Crystal record: Fe2CuAl (Pmmm)

This crystal was derived from Mn2CuAl (Pmmm; itself made from TiAl by substitution) by replacing Mn by Fe.

The geometry is from PBEsol (Quantum ESPRESSO, 45 Ry cutoff) under symmetry constraints. Values from the machine-learned potential MACE-MPA-0 follow a separate relaxation.

Computing times, on virtual CPUs of a shared server
Method | k-points | One run
PBEsol (Quantum ESPRESSO) | 13×10×7 | 2 min on 6 CPUs
MACE-MPA-0 | n/a | under 1 s on 1 CPU
One run is the wall time to compute the 4-atom cell from scratch, at fixed geometry with those k-points, plus any analysis of its bands, orbitals and charges, which differs between methods.

The density of states is a broadened average over interpolated bands, and can be 20% or more from the value at the Fermi level itself. The Fermi velocity is from interpolated bands, which at times puts it 10 to 20% too low. Bulk Fe2CuAl was computed with parallel spins. At its relaxed geometry under PBEsol, the lower of two antiparallel starts ends about 25 meV per magnetic atom higher, and no other order was tried.

The crystal is orthorhombic (Pmmm). Its primitive cell in extended XYZ format, in Å:
4
Lattice="0 2.5439 0 3.7233 0 0 0 0 -4.9634" pbc="T T T"
Al 0 0 -2.482
Fe 1.862 1.272 -1.235
Fe 1.862 1.272 -3.729
Cu 0 0 0

Property | PBEsol | MACE-MPA-0
Formation energy (eV/atom) | −0.084 | −0.077
Spin moment per atom (μB) | 1.12 | n/a
Volume per atom (Å³) | 11.75 | 12.18
Bulk modulus (GPa) | n/a | 143
Density of states at E_F (states/eV per atom) | 0.53 | n/a
Mean Fermi velocity (10⁵ m/s) | 3.7 | n/a

It has no band gap in PBEsol, and the states at the Fermi level are mainly Fe d.

A sample of this composition has been made, with a cell that fits F-43m (Gasi et al., 2013).

At 0 K, MACE-MPA-0 finds no imaginary vibration in a supercell of 64 atoms.